Relaxed structures from a DFT study of Ta on Si's site in Si3N4 (P63/m)

They can include metastable forms and reference structures, such as a clean host or a free molecule. Learned potentials proposed many of the starting structures, and made any amorphous part.

A periodic cell (N96Si71Ta, charge -1), relaxed in r2SCAN:
168
Lattice="0 13.1731 0 11.4083 6.5866 0 -3.8028 6.5866 -11.6244" pbc="T T T"
N -2.451 8.483 -10.901
N 3.769 10.927 -10.894
N 1.007 10.982 -10.899
Si 5.369 11.574 -10.898
Si -2.188 11.709 -10.899
Si 2.414 11.999 -10.9
N 5.17 13.262 -10.901
N -2.322 13.434 -10.902
N 1.35 15.131 -10.907
Si -0.212 15.863 -10.911
Ta 7.047 15.869 -10.901
N 4.917 17.493 -10.899
N -2.788 17.599 -10.899
N 0.004 17.577 -10.904
N 7.605 17.78 -10.894
Si 1.595 18.249 -10.899
Si -1.383 18.619 -10.901
Si 6.201 18.698 -10.894
N 1.387 19.968 -10.894
N 5.18 21.741 -10.889
Si 3.573 22.397 -10.885
Si -1.617 8.102 -9.45
N 2.367 12.953 -9.455
Si 5.191 14.37 -9.549
Si 2.195 14.677 -9.459
N -1.02 15.384 -9.456
N 2.453 17.814 -9.456
N -1.405 6.377 -9.434
N 2.78 8.729 -9.43
N -0.016 8.782 -9.439
Si 0.2 10.494 -9.444
N -1.374 11.221 -9.444
N 6.217 11.161 -9.438
Si -2.406 14.352 -9.447
N 3.761 15.363 -9.446
Si 4.018 17.055 -9.441
N 6.139 19.588 -9.418
Si 1.359 20.912 -9.438
Si 6.013 21.311 -9.427
N 7.613 21.963 -9.443
Si 7.815 23.681 -9.442
N 6.54 15.295 -9.111
Si -1.372 5.432 -7.987
N -2.389 8.573 -7.952
Si 3.589 9.255 -7.987
N 1.017 10.989 -7.993
N 3.792 10.963 -7.998
Si -2.206 11.669 -7.989
Si 5.378 11.667 -7.998
Si 2.422 12.012 -8.001
N -2.39 13.393 -8.001
N 5.156 13.364 -8.012
N 1.369 15.135 -8.005
Si -0.201 15.857 -8.016
N 0.016 17.57 -7.998
N 4.821 17.586 -7.992
N 7.613 17.581 -7.951
Si 1.608 18.246 -7.995
Si 6.218 18.609 -7.983
N 1.403 19.965 -7.984
N 5.18 21.747 -7.974
N 8.626 24.18 -7.989
Si 7.44 15.857 -7.841
Si 5.199 14.314 -6.569
Si 2.23 14.688 -6.566
N -1.017 15.353 -6.582
N 3.817 15.366 -6.553
N -1.397 6.379 -6.53
Si 1.39 7.74 -6.532
Si -1.567 8.104 -6.516
N 0.018 8.785 -6.518
N 2.793 8.751 -6.532
Si 0.212 10.502 -6.537
Si 7.811 10.507 -6.54
N -1.369 11.214 -6.536
N 6.228 11.205 -6.544
N 2.386 12.962 -6.55
Si 4.023 17.077 -6.541
N 2.44 17.793 -6.541
N 6.194 19.558 -6.529
Si 8.989 20.921 -6.54
Si 6.018 21.284 -6.53
N 7.609 21.962 -6.539
N 6.603 15.337 -6.434
Si -0.192 15.843 -5.153
N 0.011 4.39 -5.106
Si 1.601 5.068 -5.089
Si -1.375 5.428 -5.083
N 1.417 6.792 -5.079
N 5.186 8.559 -5.077
Si 3.602 9.261 -5.087
N 1.02 11 -5.085
N 3.806 10.975 -5.093
N 8.624 11.005 -5.088
Si 5.397 11.657 -5.091
Si 2.425 12.016 -5.098
N 5.211 13.375 -5.09
N 1.398 15.149 -5.119
N 9.003 15.151 -5.065
N 4.827 17.585 -5.087
N 7.613 17.563 -5.059
Si 9.201 18.251 -5.079
Si 6.229 18.603 -5.079
N 9.01 19.97 -5.091
Si 7.412 15.844 -5.02
Si 2.236 14.691 -3.664
N -1.004 15.34 -3.741
N 3.822 15.369 -3.655
N 2.438 4.623 -3.635
N 6.188 6.377 -3.628
Si 1.388 7.749 -3.632
Si 6.025 8.103 -3.627
N 0.009 8.788 -3.622
N 2.787 8.77 -3.639
N 7.614 8.783 -3.634
Si 0.207 10.508 -3.631
Si 7.819 10.496 -3.635
N 6.235 11.205 -3.635
N 2.402 12.966 -3.649
N 10.002 12.97 -3.632
Si 5.192 14.322 -3.64
Si 9.828 14.696 -3.618
N 6.597 15.332 -3.592
Si 4.021 17.084 -3.636
N 10.034 17.799 -3.628
Si 8.998 20.905 -3.608
Si -0.164 2.684 -2.334
N 0.009 4.407 -2.217
Si 1.6 5.081 -2.183
Si 6.226 5.426 -2.175
N 1.421 6.806 -2.176
N 5.169 8.548 -2.186
Si 3.6 9.272 -2.192
N 1.022 11.007 -2.183
N 3.817 10.984 -2.189
N 8.621 11.001 -2.183
Si 5.408 11.66 -2.18
Si 2.43 12.02 -2.191
Si 10.021 12.02 -2.181
N 5.202 13.377 -2.182
N 1.414 15.158 -2.226
N 8.987 15.162 -2.176
Si 7.394 15.841 -2.151
N 4.821 17.576 -2.18
N 7.596 17.55 -2.164
Si 9.181 18.256 -2.173
N 8.957 19.953 -2.167
N 10.341 8.71 -1.066
Si 4.004 3.906 -0.729
N 2.43 4.632 -0.728
N 6.169 6.367 -0.722
Si 1.399 7.767 -0.731
Si 5.997 8.091 -0.73
N 0.009 8.79 -0.723
N 2.784 8.799 -0.744
N 7.562 8.778 -0.736
Si 0.21 10.508 -0.73
Si 7.82 10.47 -0.733
N 6.255 11.228 -0.719
N 2.398 12.963 -0.744
N 9.943 13.001 -0.746
Si 5.162 14.324 -0.728
Si 2.187 14.689 -0.728
Si 9.818 14.724 -0.726
N 6.583 15.313 -0.714
N 3.787 15.367 -0.735
N 10.021 17.75 -0.734
Si 8.992 7.785 -0.628

A periodic cell (N96Si71Ta, charge -3), relaxed in r2SCAN:
168
Lattice="0 13.1731 0 11.4083 6.5866 0 -3.8028 6.5866 -11.6244" pbc="T T T"
N 4.851 17.633 -11.054
N 7.644 17.822 -10.956
N -2.388 8.612 -10.871
N 3.773 10.94 -10.898
N 1.022 10.98 -10.906
Si 5.365 11.613 -10.904
Si -2.164 11.71 -10.912
Si 2.414 12.015 -10.894
N 5.152 13.295 -10.936
N -2.297 13.444 -10.902
N 1.339 15.124 -10.891
Si -0.219 15.874 -10.896
N -2.805 17.613 -10.893
N -0.027 17.579 -10.926
Si -1.388 18.631 -10.893
Si 6.213 18.693 -10.924
N 1.382 19.967 -10.908
N 5.186 21.741 -10.893
Si 3.58 22.404 -10.891
Si 1.607 18.225 -10.85
Ta 6.931 15.977 -10.657
Si -1.595 8.132 -9.451
N -1.337 11.236 -9.457
Si 5.257 14.333 -9.514
Si 4.73 16.715 -9.538
N 2.397 17.774 -9.463
N -1.409 6.392 -9.429
N 0.028 8.78 -9.426
Si 0.223 10.485 -9.445
N 6.203 11.18 -9.44
N 2.343 12.958 -9.447
Si -2.409 14.343 -9.441
Si 2.205 14.71 -9.427
N 3.784 15.284 -9.366
N -1.03 15.383 -9.435
N 6.172 19.572 -9.429
Si 1.377 20.887 -9.439
Si 6.019 21.284 -9.434
N 2.796 21.892 -9.44
N 7.61 21.966 -9.44
Si 7.802 23.69 -9.441
N 6.937 14.67 -9.113
Si 1.624 18.214 -8.06
Si -1.377 5.441 -7.987
Si 3.592 9.237 -7.994
N 3.783 10.945 -7.995
N 1.028 10.986 -7.985
N 8.611 11.012 -7.988
Si -2.21 11.61 -8.009
Si 5.361 11.657 -7.989
Si 2.427 12.019 -7.996
N 5.07 13.329 -7.963
N -2.407 13.354 -8.001
N 1.337 15.117 -7.976
Si -0.216 15.867 -7.988
N 7.624 17.459 -8.023
N -0.012 17.57 -7.963
N 4.835 17.562 -7.964
Si 6.239 18.533 -8.02
N 1.402 19.958 -7.976
N 5.183 21.73 -7.984
N -2.262 8.637 -7.912
Si 7.485 15.677 -7.896
Si 5.16 14.3 -6.554
Si 3.99 17.085 -6.572
N 6.226 19.525 -6.558
N -1.403 6.383 -6.521
Si 1.406 7.721 -6.535
Si -1.52 8.111 -6.494
N 2.807 8.735 -6.536
N 0.058 8.785 -6.471
Si 0.222 10.501 -6.534
Si 7.801 10.493 -6.548
N -1.361 11.213 -6.535
N 6.214 11.186 -6.538
N 2.371 12.96 -6.533
Si 2.208 14.691 -6.545
N -1.037 15.341 -6.55
N 6.605 15.282 -6.46
N 3.795 15.366 -6.517
N 2.408 17.783 -6.544
Si 8.98 20.897 -6.545
Si 6.019 21.247 -6.546
N 7.602 21.945 -6.544
N -0.01 4.382 -5.083
Si 1.586 5.054 -5.1
Si -1.387 5.425 -5.084
N 1.414 6.782 -5.074
N 5.179 8.534 -5.091
Si 3.6 9.251 -5.092
N 1.015 11.005 -5.072
N 3.793 10.968 -5.094
N 8.61 11 -5.1
Si 5.381 11.652 -5.092
Si 2.418 12.021 -5.083
N 5.186 13.368 -5.074
N 1.374 15.141 -5.09
N 9.009 15.158 -5.061
Si -0.214 15.837 -5.109
Si 7.406 15.829 -5.052
N 4.805 17.584 -5.095
N 7.605 17.551 -5.081
Si 9.195 18.24 -5.089
Si 6.214 18.586 -5.1
N 9.003 19.962 -5.085
Si 7.797 10.499 -3.652
N -1.016 15.335 -3.677
N 2.42 4.619 -3.635
N 6.187 6.37 -3.643
Si 1.382 7.741 -3.632
Si 6.011 8.094 -3.632
N 0.005 8.788 -3.61
N 2.782 8.765 -3.642
N 7.597 8.78 -3.644
Si 0.203 10.507 -3.624
N 6.207 11.194 -3.641
N 2.387 12.976 -3.635
N 9.993 12.971 -3.638
Si 5.175 14.327 -3.635
Si 2.211 14.703 -3.63
Si 9.823 14.695 -3.616
N 6.592 15.331 -3.61
N 3.804 15.374 -3.643
Si 4.006 17.089 -3.644
N 10.027 17.797 -3.631
Si 8.985 20.911 -3.618
Si -0.207 2.665 -2.217
N -0.012 4.398 -2.203
Si 1.581 5.071 -2.18
Si 6.218 5.431 -2.182
N 1.411 6.804 -2.176
N 5.156 8.544 -2.188
Si 3.588 9.278 -2.191
N 1.006 11.018 -2.176
N 3.783 10.991 -2.207
N 8.591 11.02 -2.222
Si 5.374 11.662 -2.183
Si 2.41 12.041 -2.172
Si 10.007 12.019 -2.183
N 5.193 13.382 -2.186
N 1.391 15.168 -2.19
N 8.984 15.177 -2.182
Si 7.387 15.844 -2.163
N 4.824 17.577 -2.193
N 7.591 17.556 -2.176
Si 9.177 18.251 -2.178
N 8.95 19.954 -2.18
N 10.325 8.725 -0.906
Si 7.764 10.512 -0.772
N 9.966 13.027 -0.775
N 3.799 15.375 -0.752
Si 4.015 3.907 -0.736
N 2.459 4.658 -0.746
N 6.166 6.375 -0.729
Si 1.397 7.768 -0.729
Si 8.956 7.773 -0.684
Si 5.985 8.104 -0.715
N 0.01 8.803 -0.723
N 2.781 8.799 -0.743
N 7.55 8.795 -0.735
Si 0.204 10.519 -0.721
N 6.187 11.208 -0.745
N 2.374 12.989 -0.729
Si 5.159 14.322 -0.724
Si 2.173 14.732 -0.679
Si 9.821 14.731 -0.734
N 6.586 15.32 -0.723
N 10.013 17.758 -0.737

A periodic cell (N96Si71Ta, charge -2, atomic moments summing to 0.7 μB), relaxed in r2SCAN:
168
Lattice="0 13.1731 0 11.4083 6.5866 0 -3.8028 6.5866 -11.6244" pbc="T T T"
N -2.435 8.543 -10.897
N 3.758 10.909 -10.896
N 1.012 10.978 -10.9
Si 5.352 11.572 -10.9
Si -2.173 11.721 -10.901
Si 2.416 11.999 -10.902
N 5.092 13.237 -10.907
N -2.293 13.45 -10.902
N 1.344 15.131 -10.906
Si -0.217 15.865 -10.91
Ta 6.997 15.956 -10.892
N 4.894 17.524 -10.908
N -2.795 17.602 -10.898
N -0.006 17.58 -10.904
N 7.624 17.846 -10.9
Si 1.587 18.249 -10.902
Si -1.392 18.629 -10.9
Si 6.199 18.707 -10.898
N 1.382 19.966 -10.897
N 5.181 21.738 -10.891
Si 3.569 22.384 -10.888
Si 5.207 14.393 -9.598
Si -1.626 8.125 -9.459
N 2.35 12.951 -9.455
Si 2.196 14.678 -9.457
N -1.024 15.39 -9.45
Si 4.015 17.056 -9.452
N 2.444 17.815 -9.457
N -1.411 6.387 -9.434
N -0.007 8.782 -9.433
Si 0.206 10.492 -9.444
N -1.359 11.233 -9.445
N 6.207 11.16 -9.44
Si -2.406 14.353 -9.444
N 3.754 15.37 -9.438
N 6.127 19.591 -9.416
Si 1.355 20.909 -9.438
Si 6.012 21.31 -9.427
N 2.785 21.884 -9.431
N 7.611 21.964 -9.443
Si 7.806 23.686 -9.443
N 6.652 15.085 -9.106
Si -1.379 5.44 -7.99
Si 3.588 9.248 -7.99
N 1.021 10.984 -7.99
N 3.785 10.953 -8
Si -2.217 11.649 -7.997
Si 5.365 11.675 -8.001
Si 2.424 12.012 -8.001
N -2.4 13.382 -8.002
N 5.094 13.352 -8.008
N 1.363 15.135 -8.003
Si -0.204 15.859 -8.01
N 7.603 17.543 -7.976
N 0.009 17.572 -7.995
N 4.817 17.576 -7.998
Si 1.602 18.243 -7.996
Si 6.221 18.588 -7.998
N 1.4 19.962 -7.982
N 5.18 21.746 -7.975
N 8.621 24.182 -7.99
N -2.343 8.603 -7.939
Si 7.448 15.796 -7.873
Si 5.192 14.306 -6.586
Si 2.226 14.687 -6.565
N -1.021 15.349 -6.578
N -1.397 6.379 -6.527
Si 1.393 7.736 -6.53
Si -1.554 8.107 -6.512
N 2.798 8.742 -6.534
N 0.031 8.784 -6.502
Si 0.211 10.502 -6.537
Si 7.805 10.504 -6.543
N -1.371 11.214 -6.537
N 6.222 11.201 -6.547
N 2.373 12.959 -6.546
N 3.811 15.364 -6.549
Si 4.02 17.071 -6.546
N 2.437 17.791 -6.543
N 6.197 19.547 -6.541
Si 8.986 20.913 -6.54
Si 6.018 21.274 -6.535
N 7.606 21.957 -6.542
N 6.604 15.322 -6.441
N 0.007 4.385 -5.104
Si 1.598 5.061 -5.089
Si -1.378 5.424 -5.082
N 1.416 6.786 -5.078
N 5.183 8.551 -5.082
Si 3.601 9.257 -5.089
N 1.016 10.999 -5.081
N 3.801 10.971 -5.095
N 8.619 11.003 -5.09
Si 5.392 11.657 -5.096
Si 2.42 12.015 -5.095
N 5.205 13.372 -5.094
N 1.397 15.15 -5.118
N 9.007 15.148 -5.062
Si -0.197 15.836 -5.142
N 4.822 17.584 -5.093
N 7.61 17.557 -5.066
Si 9.198 18.249 -5.08
Si 6.228 18.598 -5.086
N 9.003 19.967 -5.09
Si 7.411 15.836 -5.033
Si 2.242 14.696 -3.663
N -1.006 15.329 -3.735
N 3.828 15.369 -3.665
N 2.436 4.622 -3.635
N 6.178 6.373 -3.636
Si 1.385 7.743 -3.63
Si 6.022 8.099 -3.629
N 0.007 8.784 -3.617
N 2.783 8.767 -3.641
N 7.607 8.782 -3.642
Si 0.201 10.506 -3.628
Si 7.814 10.492 -3.637
N 6.229 11.202 -3.639
N 2.399 12.968 -3.648
N 10.003 12.962 -3.629
Si 5.194 14.32 -3.648
Si 9.827 14.69 -3.616
N 6.601 15.325 -3.599
Si 4.02 17.083 -3.638
N 10.029 17.796 -3.627
Si 8.992 20.899 -3.598
Si -0.165 2.639 -2.303
N 0 4.382 -2.204
Si 1.59 5.065 -2.178
Si 6.226 5.426 -2.178
N 1.414 6.798 -2.175
N 5.161 8.546 -2.191
Si 3.596 9.276 -2.196
N 1.017 11.009 -2.182
N 3.807 10.988 -2.193
N 8.614 10.998 -2.186
Si 5.4 11.66 -2.185
Si 2.422 12.03 -2.185
Si 10.022 12.006 -2.175
N 5.198 13.376 -2.189
N 1.441 15.179 -2.232
N 8.987 15.163 -2.179
Si 7.392 15.835 -2.156
N 7.59 17.542 -2.165
N 4.825 17.572 -2.185
Si 9.17 18.263 -2.173
N 8.908 19.944 -2.173
N 10.398 8.576 -1.067
N 9.932 13.007 -0.754
Si 4.009 3.905 -0.732
N 2.445 4.646 -0.731
N 6.153 6.365 -0.726
Si 1.4 7.769 -0.732
Si 5.993 8.092 -0.732
N 0.008 8.792 -0.724
N 2.781 8.806 -0.749
N 7.549 8.785 -0.745
Si 0.202 10.513 -0.729
Si 7.811 10.472 -0.735
N 6.241 11.228 -0.725
N 2.39 12.975 -0.74
Si 5.155 14.322 -0.732
Si 2.174 14.713 -0.713
Si 9.817 14.725 -0.73
N 6.586 15.297 -0.719
N 3.793 15.369 -0.741
N 10.011 17.747 -0.735
Si 8.994 7.801 -0.593

A periodic cell (N96Si71Ta, atomic moments summing to 0.7 μB), relaxed in r2SCAN:
168
Lattice="0 13.1731 0 11.4083 6.5866 0 -3.8028 6.5866 -11.6244" pbc="T T T"
N -2.415 8.483 -10.899
N 1.014 10.99 -10.899
N 3.8 10.982 -10.894
Si -2.169 11.73 -10.901
Si 5.397 11.65 -10.897
Si 2.413 12.011 -10.9
N -2.331 13.446 -10.904
N 5.234 13.381 -10.9
N 1.348 15.132 -10.905
Si -0.218 15.865 -10.909
Ta 7.156 15.891 -10.897
N 4.915 17.485 -10.896
N -2.786 17.605 -10.898
N 0.008 17.576 -10.901
N 7.62 17.788 -10.895
Si 1.599 18.249 -10.894
Si -1.376 18.617 -10.898
Si 6.194 18.699 -10.893
N 1.402 19.969 -10.889
N 5.183 21.758 -10.889
Si 3.59 22.439 -10.885
N -1.371 11.22 -9.451
Si 2.182 14.681 -9.455
N -1.022 15.385 -9.452
N 3.764 15.356 -9.451
N 2.453 17.803 -9.451
N -1.398 6.374 -9.431
Si -1.594 8.095 -9.436
N -0.005 8.784 -9.435
N 2.784 8.755 -9.438
Si 0.205 10.497 -9.444
N 6.227 11.208 -9.436
N 2.383 12.96 -9.45
Si 5.127 14.301 -9.407
Si -2.413 14.361 -9.447
Si 4.021 17.06 -9.434
N 6.138 19.59 -9.421
Si 1.376 20.918 -9.438
Si 6.009 21.315 -9.429
N 7.606 21.974 -9.441
Si 7.817 23.691 -9.442
N 6.481 15.306 -9.168
Si -1.373 5.43 -7.983
N -2.419 8.56 -7.967
Si 3.585 9.255 -7.985
N 1.014 10.994 -7.994
N 3.79 10.964 -7.992
Si 5.38 11.634 -7.976
Si -2.215 11.662 -8
Si 2.417 12.011 -7.994
N 5.146 13.339 -7.955
N -2.4 13.386 -8.011
N 1.368 15.138 -8.001
Si -0.205 15.86 -8.01
N 0.016 17.571 -7.992
N 4.818 17.58 -7.986
N 7.6 17.566 -7.973
Si 1.607 18.246 -7.993
Si 6.212 18.609 -7.984
N 1.413 19.967 -7.987
N 5.179 21.753 -7.975
N 8.626 24.178 -7.986
Si 7.405 15.845 -7.866
Si 2.218 14.687 -6.556
N -1.021 15.349 -6.576
Si 8.985 20.916 -6.556
N -1.402 6.38 -6.53
Si 1.382 7.74 -6.534
Si -1.583 8.103 -6.521
N 0.005 8.782 -6.528
N 2.785 8.754 -6.533
Si 0.206 10.499 -6.542
Si 7.817 10.501 -6.535
N -1.379 11.204 -6.549
N 6.23 11.196 -6.528
N 2.386 12.962 -6.546
Si 5.182 14.314 -6.518
N 3.807 15.364 -6.545
Si 4.014 17.079 -6.534
N 2.434 17.791 -6.537
N 6.189 19.555 -6.532
Si 6.016 21.282 -6.531
N 7.607 21.957 -6.539
N 6.59 15.328 -6.445
N 0.003 4.389 -5.096
Si 1.594 5.067 -5.086
Si -1.379 5.43 -5.081
N 1.41 6.791 -5.082
N 5.179 8.557 -5.08
Si 3.594 9.259 -5.087
N 1.016 10.999 -5.091
N 3.8 10.973 -5.09
N 8.624 11 -5.083
Si 5.392 11.648 -5.075
Si 2.42 12.015 -5.093
N 5.204 13.368 -5.064
N 1.386 15.146 -5.109
N 8.992 15.147 -5.067
Si -0.2 15.844 -5.143
N 4.82 17.582 -5.083
N 7.604 17.559 -5.069
Si 9.195 18.238 -5.094
Si 6.222 18.601 -5.081
N 9.006 19.96 -5.11
Si 7.404 15.841 -5.027
Si 2.22 14.69 -3.654
N -1.015 15.333 -3.725
Si 8.985 20.905 -3.655
N 2.428 4.62 -3.631
N 6.187 6.377 -3.632
Si 1.384 7.744 -3.632
Si 6.015 8.102 -3.631
N 0.006 8.784 -3.627
N 2.784 8.766 -3.637
N 7.607 8.779 -3.635
Si 0.211 10.501 -3.637
Si 7.816 10.495 -3.633
N 6.234 11.2 -3.625
N 2.397 12.966 -3.644
N 9.997 12.968 -3.628
Si 5.183 14.322 -3.619
Si 9.824 14.695 -3.621
N 6.588 15.334 -3.595
N 3.808 15.367 -3.64
Si 4.012 17.084 -3.632
N 10.032 17.786 -3.642
Si -0.2 2.674 -2.304
N -0.002 4.394 -2.193
Si 1.592 5.077 -2.18
Si 6.219 5.425 -2.182
N 1.409 6.802 -2.175
N 5.168 8.55 -2.186
Si 3.595 9.273 -2.192
N 1.02 11.005 -2.186
N 3.816 10.984 -2.188
N 8.622 10.994 -2.181
Si 5.408 11.657 -2.171
Si 2.429 12.017 -2.191
Si 10.017 12.022 -2.177
N 5.213 13.377 -2.166
N 1.384 15.146 -2.207
N 8.985 15.167 -2.178
Si 7.39 15.84 -2.154
N 4.817 17.58 -2.18
N 7.591 17.55 -2.171
Si 9.181 18.22 -2.193
N 8.946 19.926 -2.221
N 10.283 8.72 -1.004
Si 8.929 7.715 -0.768
Si 4.008 3.91 -0.729
N 2.433 4.634 -0.727
N 6.185 6.373 -0.727
Si 1.391 7.775 -0.737
Si 5.984 8.095 -0.73
N 0.001 8.8 -0.726
N 2.782 8.799 -0.744
N 7.566 8.77 -0.728
Si 0.211 10.518 -0.729
Si 7.823 10.473 -0.733
N 6.255 11.215 -0.713
N 2.404 12.96 -0.742
N 9.942 13.003 -0.741
Si 5.178 14.329 -0.717
Si 2.209 14.681 -0.737
Si 9.814 14.728 -0.726
N 6.586 15.34 -0.706
N 3.798 15.37 -0.735
N 10.029 17.795 -0.734

A periodic cell (N96Si71Ta, charge -5), relaxed in r2SCAN:
168
Lattice="0 13.1731 0 11.4083 6.5866 0 -3.8028 6.5866 -11.6244" pbc="T T T"
N 1.031 10.981 -10.905
N 3.802 10.96 -10.903
Si -2.207 11.675 -10.892
Si 5.387 11.692 -10.899
Si 2.422 12.002 -10.912
N -2.348 13.425 -10.896
N 5.06 13.385 -10.908
N 1.237 15.081 -10.926
Si -0.288 15.978 -10.909
N -2.783 17.487 -10.89
N -0.056 17.627 -10.898
N 4.791 17.597 -10.904
N 7.682 17.602 -10.902
Si 1.497 18.248 -10.89
Si 6.28 18.51 -10.887
Si -1.926 19.049 -10.851
N 1.409 19.996 -10.898
N 5.16 21.703 -10.878
Si 3.574 22.414 -10.894
Ta 7.821 15.335 -10.801
N -3.322 6.914 -10.721
N 2.345 12.939 -9.456
Si 2.089 14.663 -9.49
N 3.634 15.351 -9.476
Si 4.018 17.04 -9.453
N 2.419 17.797 -9.453
N 2.775 8.742 -9.441
N 0.006 8.827 -9.36
Si 0.218 10.505 -9.437
N 6.207 11.188 -9.445
N -1.316 11.291 -9.434
Si -2.422 14.343 -9.443
Si 5.052 14.357 -9.437
N -1.06 15.395 -9.437
N 6.191 19.525 -9.445
Si 1.317 20.918 -9.436
Si 6.004 21.234 -9.437
N 7.58 21.942 -9.421
Si 7.803 23.663 -9.444
N -1.265 6.47 -9.324
Si -1.715 8.244 -9.34
N 6.176 15.536 -9.26
Si 7.505 15.792 -8.226
Si -1.343 5.463 -7.982
Si 3.587 9.235 -8.004
N 3.795 10.947 -8.001
N 1.03 10.989 -7.968
N 8.627 11.017 -7.988
Si -2.214 11.651 -7.997
Si 5.376 11.651 -8.001
Si 2.424 12 -8.001
N 5.126 13.343 -7.993
N -2.395 13.39 -7.987
N 1.309 15.091 -8.012
Si -0.24 15.862 -7.997
N 4.769 17.639 -7.985
N 7.625 17.561 -7.98
Si 1.601 18.234 -8.003
Si 6.236 18.559 -8.003
N 1.438 19.962 -7.972
N 5.17 21.703 -7.985
N 0.013 17.555 -7.939
N -2.348 8.577 -7.728
N 2.402 12.949 -6.556
Si 5.238 14.351 -6.58
Si 2.223 14.676 -6.604
N 3.811 15.363 -6.584
Si 4.012 17.081 -6.553
N -1.359 6.345 -6.462
Si 1.402 7.724 -6.526
N 2.804 8.742 -6.537
Si 0.214 10.485 -6.527
Si 7.82 10.509 -6.544
N -1.35 11.229 -6.529
N 6.226 11.198 -6.546
N 6.638 15.321 -6.548
N -1.042 15.358 -6.544
N 2.421 17.774 -6.529
N 6.208 19.54 -6.542
Si 8.98 20.915 -6.539
Si 6.016 21.259 -6.541
N 7.597 21.96 -6.533
Si -1.538 8.067 -6.395
N 0.047 8.771 -6.44
N 1.384 15.119 -5.178
N 0.013 4.359 -5.056
Si 1.595 5.046 -5.077
N 1.428 6.775 -5.07
N 5.176 8.538 -5.088
Si 3.598 9.254 -5.093
N 1.023 10.992 -5.072
N 3.809 10.964 -5.113
N 8.612 10.998 -5.073
Si 5.392 11.663 -5.095
Si 2.428 12.007 -5.097
N 5.217 13.377 -5.105
Si -0.201 15.815 -5.096
Si 7.413 15.811 -5.118
N 7.616 17.546 -5.075
N 4.82 17.586 -5.096
Si 9.197 18.237 -5.088
Si 6.236 18.583 -5.098
N 8.994 19.961 -5.09
Si -1.365 5.397 -5.041
N 9.007 15.129 -4.975
N 2.772 8.767 -3.651
N 2.415 12.95 -3.667
Si 5.195 14.325 -3.653
Si 2.228 14.674 -3.728
N -1.024 15.332 -3.68
N 3.819 15.363 -3.704
N 2.444 4.627 -3.628
N 6.19 6.368 -3.647
Si 1.381 7.733 -3.623
Si 6.005 8.092 -3.629
N 0.003 8.776 -3.587
N 7.589 8.78 -3.632
Si 0.216 10.5 -3.613
Si 7.799 10.499 -3.621
N 6.213 11.2 -3.638
N 10.014 12.944 -3.592
Si 9.823 14.667 -3.557
N 6.6 15.336 -3.634
Si 4.016 17.074 -3.643
N 10.037 17.794 -3.628
Si 8.989 20.919 -3.629
N 1.38 15.174 -2.39
Si -0.207 2.634 -2.153
N 0.002 4.379 -2.192
Si 1.584 5.053 -2.166
Si 6.225 5.419 -2.191
N 1.41 6.791 -2.176
N 5.127 8.528 -2.201
Si 3.564 9.285 -2.188
N 1.016 11.006 -2.167
N 3.796 10.986 -2.222
N 8.581 11.023 -2.179
Si 5.383 11.664 -2.169
Si 2.429 12.057 -2.152
N 5.214 13.387 -2.195
Si 7.38 15.824 -2.17
N 7.597 17.539 -2.18
N 4.83 17.578 -2.201
Si 9.178 18.239 -2.18
N 8.917 19.936 -2.206
Si 10.028 11.98 -2.143
N 8.967 15.118 -2.129
N 10.176 8.818 -0.909
Si 8.913 7.769 -0.751
N 2.738 8.81 -0.757
N 2.424 13.056 -0.795
Si 2.05 14.833 -0.77
N 3.777 15.404 -0.796
Si 4.012 3.912 -0.736
N 2.474 4.691 -0.732
N 6.159 6.365 -0.743
Si 1.379 7.754 -0.724
Si 5.932 8.094 -0.723
N -0.028 8.766 -0.722
N 7.497 8.783 -0.732
Si 0.199 10.487 -0.711
Si 7.788 10.491 -0.713
N 6.204 11.219 -0.723
N 9.99 12.938 -0.704
Si 5.113 14.34 -0.727
Si 9.803 14.648 -0.689
N 6.566 15.339 -0.724
N 10.018 17.794 -0.73
